Relaxed structures: Zr4Mo2BN

In Zr4Mo2BN, every Zr atom was replaced by Ti or Hf. Each began in the structure of Zr4Mo2BN, and the atoms and the lattice relaxed within its symmetry.

Ti4Mo2BN (P-3m1), held on the lattice of Zr4Mo2BN, relaxed in PBE (VASP):
{"group": "P-3m1", "cell": {"a": 3.248, "c": 14.431}, "sites": [["B", "1a", 0, 0, 0], ["Mo", "2d", "1/3", "2/3", 0.2549], ["N", "1b", 0, 0, 0.5], ["Ti", "2d", "1/3", "2/3", 0.5808], ["Ti", "2d", "1/3", "2/3", 0.9091]]}
